Relaxed structures: K2SnGeCl6

Biaxial strain was applied to K2SnGeCl6 in the (100) plane. Positive strain is tensile. Indices refer to the conventional cell of the ordered crystal (Pm). The atoms and the rest of the lattice relaxed, so that the only stress is the imposed one.

K2SnGeCl6 (Pm), relaxed in r2SCAN (VASP):
{"group": "Pm", "cell": {"a": 5.713, "b": 6.978, "c": 7.844, "beta": 106.04}, "sites": [["Cl", "1a", 0.6428, 0, 0.115], ["Cl", "1b", 0.3313, 0.5, 0.8869], ["Cl", "2c", 0.1918, 0.2556, 0.3372], ["Cl", "2c", 0.8144, 0.2547, 0.6723], ["Ge", "1b", 0.9212, 0.5, 0.8795], ["K", "1a", 0.3307, 0, 0.6916], ["K", "1b", 0.6739, 0.5, 0.3022], ["Sn", "1a", 0.0877, 0, 0.1059]]}

K2SnGeCl6 (Pm), relaxed in PBEsol (VASP):
{"group": "Pm", "cell": {"a": 5.586, "b": 7.004, "c": 7.856, "beta": 107.06}, "sites": [["Cl", "1a", 0.6181, 0, 0.1023], ["Cl", "1b", 0.3524, 0.5, 0.8986], ["Cl", "2c", 0.1843, 0.2564, 0.3304], ["Cl", "2c", 0.8226, 0.2541, 0.6796], ["Ge", "1b", 0.9315, 0.5, 0.8896], ["K", "1a", 0.33, 0, 0.6812], ["K", "1b", 0.6737, 0.5, 0.3114], ["Sn", "1a", 0.0804, 0, 0.097]]}

K2SnGeCl6 (Pm), relaxed in LAK (VASP):
{"group": "Pm", "cell": {"a": 5.711, "b": 6.962, "c": 7.821, "beta": 106.57}, "sites": [["Cl", "1a", 0.6364, 0, 0.116], ["Cl", "1b", 0.3386, 0.5, 0.8873], ["Cl", "2c", 0.191, 0.2581, 0.342], ["Cl", "2c", 0.8151, 0.2513, 0.6668], ["Ge", "1b", 0.9214, 0.5, 0.8766], ["K", "1a", 0.3345, 0, 0.6905], ["K", "1b", 0.6706, 0.5, 0.3038], ["Sn", "1a", 0.0863, 0, 0.1081]]}

K2SnGeCl6 (Pm), -1.5% biaxial strain in the (100) plane, relaxed in r2SCAN (VASP):
{"group": "Pm", "cell": {"a": 5.744, "b": 6.871, "c": 7.726, "beta": 105.35}, "sites": [["Cl", "1a", 0.6486, 0, 0.1195], ["Cl", "1b", 0.3263, 0.5, 0.8814], ["Cl", "2c", 0.1935, 0.2575, 0.3401], ["Cl", "2c", 0.8121, 0.2523, 0.67], ["Ge", "1b", 0.9194, 0.5, 0.8789], ["K", "1a", 0.3323, 0, 0.6954], ["K", "1b", 0.6726, 0.5, 0.2981], ["Sn", "1a", 0.0896, 0, 0.1063]]}

K2SnGeCl6 (Pm), -1.5% biaxial strain in the (100) plane, relaxed in PBEsol (VASP):
{"group": "Pm", "cell": {"a": 5.617, "b": 6.9, "c": 7.738, "beta": 106.21}, "sites": [["Cl", "1a", 0.6278, 0, 0.1068], ["Cl", "1b", 0.3444, 0.5, 0.8936], ["Cl", "2c", 0.1867, 0.2583, 0.3329], ["Cl", "2c", 0.8193, 0.252, 0.6776], ["Ge", "1b", 0.9275, 0.5, 0.8896], ["K", "1a", 0.3307, 0, 0.6851], ["K", "1b", 0.6732, 0.5, 0.3071], ["Sn", "1a", 0.0844, 0, 0.0969]]}

K2SnGeCl6 (Pm), -1.5% biaxial strain in the (100) plane, relaxed in LAK (VASP):
{"group": "Pm", "cell": {"a": 5.74, "b": 6.858, "c": 7.705, "beta": 105.65}, "sites": [["Cl", "1a", 0.6444, 0, 0.1208], ["Cl", "1b", 0.331, 0.5, 0.8821], ["Cl", "2c", 0.1939, 0.2595, 0.3449], ["Cl", "2c", 0.8116, 0.2495, 0.6645], ["Ge", "1b", 0.9167, 0.5, 0.8759], ["K", "1a", 0.3364, 0, 0.6949], ["K", "1b", 0.6697, 0.5, 0.2991], ["Sn", "1a", 0.0908, 0, 0.1086]]}

K2SnGeCl6 (Pm), -0.75% biaxial strain in the (100) plane, relaxed in r2SCAN (VASP):
{"group": "Pm", "cell": {"a": 5.729, "b": 6.923, "c": 7.785, "beta": 105.71}, "sites": [["Cl", "1a", 0.6459, 0, 0.1175], ["Cl", "1b", 0.3289, 0.5, 0.8837], ["Cl", "2c", 0.1928, 0.2566, 0.3389], ["Cl", "2c", 0.8131, 0.2534, 0.671], ["Ge", "1b", 0.9204, 0.5, 0.8789], ["K", "1a", 0.3314, 0, 0.6937], ["K", "1b", 0.6731, 0.5, 0.3], ["Sn", "1a", 0.0887, 0, 0.1064]]}

K2SnGeCl6 (Pm), -0.75% biaxial strain in the (100) plane, relaxed in PBEsol (VASP):
{"group": "Pm", "cell": {"a": 5.602, "b": 6.952, "c": 7.797, "beta": 106.63}, "sites": [["Cl", "1a", 0.6234, 0, 0.1046], ["Cl", "1b", 0.3481, 0.5, 0.8961], ["Cl", "2c", 0.1857, 0.2574, 0.3317], ["Cl", "2c", 0.8208, 0.253, 0.6785], ["Ge", "1b", 0.9292, 0.5, 0.8895], ["K", "1a", 0.3302, 0, 0.6832], ["K", "1b", 0.6735, 0.5, 0.3092], ["Sn", "1a", 0.0827, 0, 0.097]]}

K2SnGeCl6 (Pm), -0.75% biaxial strain in the (100) plane, relaxed in LAK (VASP):
{"group": "Pm", "cell": {"a": 5.725, "b": 6.91, "c": 7.763, "beta": 106.11}, "sites": [["Cl", "1a", 0.6405, 0, 0.1186], ["Cl", "1b", 0.3347, 0.5, 0.8846], ["Cl", "2c", 0.1926, 0.2588, 0.3433], ["Cl", "2c", 0.8132, 0.2504, 0.6657], ["Ge", "1b", 0.919, 0.5, 0.8762], ["K", "1a", 0.3354, 0, 0.6927], ["K", "1b", 0.6703, 0.5, 0.3015], ["Sn", "1a", 0.0886, 0, 0.1083]]}

K2SnGeCl6 (Pm), +0.75% biaxial strain in the (100) plane, relaxed in r2SCAN (VASP):
{"group": "Pm", "cell": {"a": 5.7, "b": 7.028, "c": 7.902, "beta": 106.4}, "sites": [["Cl", "1a", 0.6397, 0, 0.1129], ["Cl", "1b", 0.334, 0.5, 0.8893], ["Cl", "2c", 0.191, 0.2546, 0.3361], ["Cl", "2c", 0.8156, 0.2558, 0.6731], ["Ge", "1b", 0.9222, 0.5, 0.8794], ["K", "1a", 0.3302, 0, 0.6899], ["K", "1b", 0.6743, 0.5, 0.3041], ["Sn", "1a", 0.0864, 0, 0.106]]}

K2SnGeCl6 (Pm), +0.75% biaxial strain in the (100) plane, relaxed in PBEsol (VASP):
{"group": "Pm", "cell": {"a": 5.573, "b": 7.058, "c": 7.915, "beta": 107.51}, "sites": [["Cl", "1a", 0.6134, 0, 0.0998], ["Cl", "1b", 0.3564, 0.5, 0.9012], ["Cl", "2c", 0.1832, 0.2554, 0.3291], ["Cl", "2c", 0.8241, 0.2552, 0.6807], ["Ge", "1b", 0.9337, 0.5, 0.8899], ["K", "1a", 0.3294, 0, 0.6791], ["K", "1b", 0.6741, 0.5, 0.3137], ["Sn", "1a", 0.0783, 0, 0.0968]]}

K2SnGeCl6 (Pm), +0.75% biaxial strain in the (100) plane, relaxed in LAK (VASP):
{"group": "Pm", "cell": {"a": 5.697, "b": 7.014, "c": 7.881, "beta": 107.05}, "sites": [["Cl", "1a", 0.632, 0, 0.1129], ["Cl", "1b", 0.3426, 0.5, 0.8906], ["Cl", "2c", 0.1893, 0.2573, 0.3405], ["Cl", "2c", 0.817, 0.2524, 0.668], ["Ge", "1b", 0.9238, 0.5, 0.8771], ["K", "1a", 0.3339, 0, 0.6882], ["K", "1b", 0.6711, 0.5, 0.3065], ["Sn", "1a", 0.0838, 0, 0.1076]]}

K2SnGeCl6 (Pm), +1.5% biaxial strain in the (100) plane, relaxed in r2SCAN (VASP):
{"group": "Pm", "cell": {"a": 5.689, "b": 7.08, "c": 7.961, "beta": 106.83}, "sites": [["Cl", "1a", 0.6356, 0, 0.1111], ["Cl", "1b", 0.3379, 0.5, 0.8913], ["Cl", "2c", 0.1896, 0.2535, 0.3351], ["Cl", "2c", 0.8173, 0.2569, 0.6738], ["Ge", "1b", 0.9246, 0.5, 0.8792], ["K", "1a", 0.3299, 0, 0.6882], ["K", "1b", 0.6743, 0.5, 0.3061], ["Sn", "1a", 0.084, 0, 0.1062]]}

K2SnGeCl6 (Pm), +1.5% biaxial strain in the (100) plane, relaxed in PBEsol (VASP):
{"group": "Pm", "cell": {"a": 5.559, "b": 7.11, "c": 7.974, "beta": 107.99}, "sites": [["Cl", "1a", 0.6074, 0, 0.0972], ["Cl", "1b", 0.3612, 0.5, 0.9041], ["Cl", "2c", 0.1818, 0.2544, 0.3277], ["Cl", "2c", 0.8263, 0.2564, 0.6818], ["Ge", "1b", 0.9365, 0.5, 0.8902], ["K", "1a", 0.3292, 0, 0.6769], ["K", "1b", 0.6745, 0.5, 0.3162], ["Sn", "1a", 0.0752, 0, 0.0964]]}

K2SnGeCl6 (Pm), +1.5% biaxial strain in the (100) plane, relaxed in LAK (VASP):
{"group": "Pm", "cell": {"a": 5.684, "b": 7.067, "c": 7.94, "beta": 107.56}, "sites": [["Cl", "1a", 0.6271, 0, 0.1096], ["Cl", "1b", 0.3471, 0.5, 0.8937], ["Cl", "2c", 0.1877, 0.2565, 0.339], ["Cl", "2c", 0.8191, 0.2533, 0.6694], ["Ge", "1b", 0.9267, 0.5, 0.8778], ["K", "1a", 0.3332, 0, 0.6856], ["K", "1b", 0.6715, 0.5, 0.3094], ["Sn", "1a", 0.0809, 0, 0.107]]}

K2SnGeCl6 (Pm), +1.5% biaxial strain in the (100) plane, other dimensions held, relaxed in r2SCAN (VASP):
{"group": "Pm", "cell": {"a": 5.72, "b": 7.08, "c": 7.961, "beta": 106.26}, "sites": [["Cl", "1a", 0.6409, 0, 0.1106], ["Cl", "1b", 0.3326, 0.5, 0.8913], ["Cl", "2c", 0.1895, 0.2533, 0.3351], ["Cl", "2c", 0.8174, 0.257, 0.674], ["Ge", "1b", 0.9215, 0.5, 0.8787], ["K", "1a", 0.3315, 0, 0.6886], ["K", "1b", 0.673, 0.5, 0.3056], ["Sn", "1a", 0.0866, 0, 0.1068]]}

K2SnGeCl6 (Pm), +1.5% biaxial strain in the (100) plane, other dimensions held, relaxed in PBEsol (VASP):
{"group": "Pm", "cell": {"a": 5.594, "b": 7.11, "c": 7.974, "beta": 107.29}, "sites": [["Cl", "1a", 0.6138, 0, 0.0966], ["Cl", "1b", 0.3552, 0.5, 0.9041], ["Cl", "2c", 0.1811, 0.254, 0.328], ["Cl", "2c", 0.8269, 0.2566, 0.6818], ["Ge", "1b", 0.9332, 0.5, 0.8894], ["K", "1a", 0.3314, 0, 0.6777], ["K", "1b", 0.6726, 0.5, 0.3152], ["Sn", "1a", 0.0778, 0, 0.0975]]}

K2SnGeCl6 (Pm), +1.5% biaxial strain in the (100) plane, other dimensions held, relaxed in LAK (VASP):
{"group": "Pm", "cell": {"a": 5.717, "b": 7.067, "c": 7.939, "beta": 106.83}, "sites": [["Cl", "1a", 0.6332, 0, 0.1086], ["Cl", "1b", 0.3409, 0.5, 0.8937], ["Cl", "2c", 0.1877, 0.2561, 0.3392], ["Cl", "2c", 0.819, 0.2535, 0.6697], ["Ge", "1b", 0.9229, 0.5, 0.8773], ["K", "1a", 0.335, 0, 0.686], ["K", "1b", 0.6699, 0.5, 0.3089], ["Sn", "1a", 0.0847, 0, 0.1078]]}
